Computed properties of V2CoSi2 (Immm)

V2CoSi2 was built from Nb2NiSi2 (Immm) by replacing Nb by V, then replacing Ni by Co.

r2SCAN: meta-GGA DFT (our DFT code), gave the structure
HSE06: hybrid DFT (our DFT code), relaxed for itself
PBEsol: plane-wave DFT (our DFT code), relaxed for itself
RPA@r2SCAN: random-phase approximation (VASP), at the r2SCAN geometry

Computing times, on virtual CPUs of a shared AMD EPYC server
Method | k-points | One run
r2SCAN (our DFT code) | 13×13×13 | 1.9 min on 1 CPU
PBEsol (our DFT code) | 13×13×13 | 60 s on 1 CPU
mBEEF (VASP) | 13×13×13 | not given
r2SCAN+rVV10 (our DFT code) | 13×13×13 | 60 s on 1 CPU
HSE06 (our DFT code) | 11×11×11 | 2.6 min on 8 CPUs
RPA@r2SCAN (VASP) | n/a | not given
PBEsol+DMFT (w2dynamics) | 12×12×12 | not given
One run is the wall time to compute the 5-atom cell from scratch, at fixed geometry with those k-points, plus any analysis of its bands, orbitals and charges, which differs between methods. The RPA's time for a cell covers about twenty starts of its program, on the primitive cell and several k-meshes, which count as one run. DMFT's k-points and times are for primitive cells, which can have fewer atoms, and one run covers its bands and all the iterations of its loop.

The properties listed below are for a state with no moment on Co. The RPA's numerical error is about 5 meV per atom in a crystal with a clear gap and 15 in one without, or at times three times that, so it doesn't resolve smaller differences. Its formation energies count from magnetic elements whose own energies can be 0.1 to 0.2 eV per atom off. HSE06 tends to make a metal's bands too wide and its moments too large, so a GGA is often nearer to measurement. The density of states is a broadened average over interpolated bands, and can be 20% or more from the value at the Fermi level itself.

data_V2CoSi2
_symmetry_space_group_name_H-M 'Immm'
_symmetry_Int_Tables_number 71
_cell_length_a 3.536
_cell_length_b 4.871
_cell_length_c 7.182
_cell_angle_alpha 90
_cell_angle_beta 90
_cell_angle_gamma 90
loop_
_atom_site_label
_atom_site_fract_x
_atom_site_fract_y
_atom_site_fract_z
Si1 0 0.2647 0
Co1 0.5 0 0
V1 0 0 0.3024

Property | Method and value
Formation energy (eV/atom) | r2SCAN gives −0.459, HSE06 gives −0.411, PBEsol gives −0.543, RPA@r2SCAN gives −0.407
Volume per atom (Å³) | r2SCAN gives 12.37, HSE06 gives 12.16, PBEsol gives 12.28
Bulk modulus (GPa) | PBEsol gives 211
Density of states at E_F (states/eV per atom) | r2SCAN gives 0.74, HSE06 gives 0.47, PBEsol gives 0.81
Shear modulus (GPa) | PBEsol gives 116
Debye temperature from elasticity (K) | PBEsol gives 637

It has no band gap in r2SCAN, and the states at the Fermi level are mainly V d and Co d. It has none in HSE06 either. Dynamical mean-field theory (PBEsol+DMFT in w2dynamics; U = 7.3 eV and J = 0.88 eV on Co d; U = 4.9 eV and J = 0.64 eV on V d) describes the paramagnet at 600 K. Such results depend on U and J. The paramagnet is a Fermi liquid. It has a mass enhancement of 1.3 and no large unscreened d moment.

At 0 K, r2SCAN finds no imaginary vibration at the zone centre.